Triclinic Zr3SnSe6Te2 from first principles

This crystal was derived from Zr2Se3Te (Cc) by replacing 25% of the Zr by Sn in an ordered pattern.

rev-vdW-DF2: plane-wave DFT (VASP), gave the structure
r2SCAN+D3(BJ): meta-GGA DFT (VASP), at the rev-vdW-DF2 geometry
mBEEF: meta-GGA DFT (VASP), at the rev-vdW-DF2 geometry

Computing times, on virtual CPUs of a shared Intel Xeon server
Method | k-points | One run
rev-vdW-DF2 (VASP) | 5×5×6 | 2.6 min on 16 CPUs
r2SCAN+D3(BJ) (VASP) | 5×5×6 | 4.1 min on 8 CPUs
mBEEF (VASP) | 5×5×6 | 6.3 min on 8 CPUs
One run is the wall time to compute the 12-atom cell from scratch, at fixed geometry with those k-points, plus any analysis of its bands, orbitals and charges, which differs between methods.

mBEEF is a meta-GGA that was fitted to molecules, solids and adsorption together. The density of states is a broadened average over interpolated bands, and can be 20% or more from the value at the Fermi level itself.

data_Zr3SnSe6Te2
_symmetry_space_group_name_H-M 'P1'
_symmetry_Int_Tables_number 1
_cell_length_a 6.684
_cell_length_b 7.732
_cell_length_c 7.829
_cell_angle_alpha 60.67
_cell_angle_beta 73.53
_cell_angle_gamma 89.74
loop_
_atom_site_label
_atom_site_fract_x
_atom_site_fract_y
_atom_site_fract_z
Se1 0.234 0.4912 0.7607
Se2 0.746 0.7502 0.7479
Se3 0.7507 0.2427 0.7609
Se4 0.2428 0.9988 0.7636
Se5 0.7376 0.7257 0.2525
Se6 0.2807 0.0042 0.249
Sn1 0.9853 0.0948 0.0481
Zr1 0.5065 0.8836 0.9901
Zr2 0.499 0.3856 0.9724
Zr3 0.007 0.6423 0.9754
Te1 0.2395 0.4865 0.2765
Te2 0.7218 0.2534 0.2853

Its rev-vdW-DF2 energy of mixing from Zr2Se3Te and Sn2Se3Te in the Cc structure is +31 meV/atom.

Formation energy (eV/atom): rev-vdW-DF2 gives −0.955
Volume per atom (Å³): rev-vdW-DF2 gives 27.82
Density of states within 0.4 eV of E_F (states/eV per atom): rev-vdW-DF2 gives 0.30, r2SCAN+D3(BJ) gives 0.23, mBEEF gives 0.22

It has no band gap in rev-vdW-DF2, and the states at the Fermi level are mainly Se p, Te p and Zr d.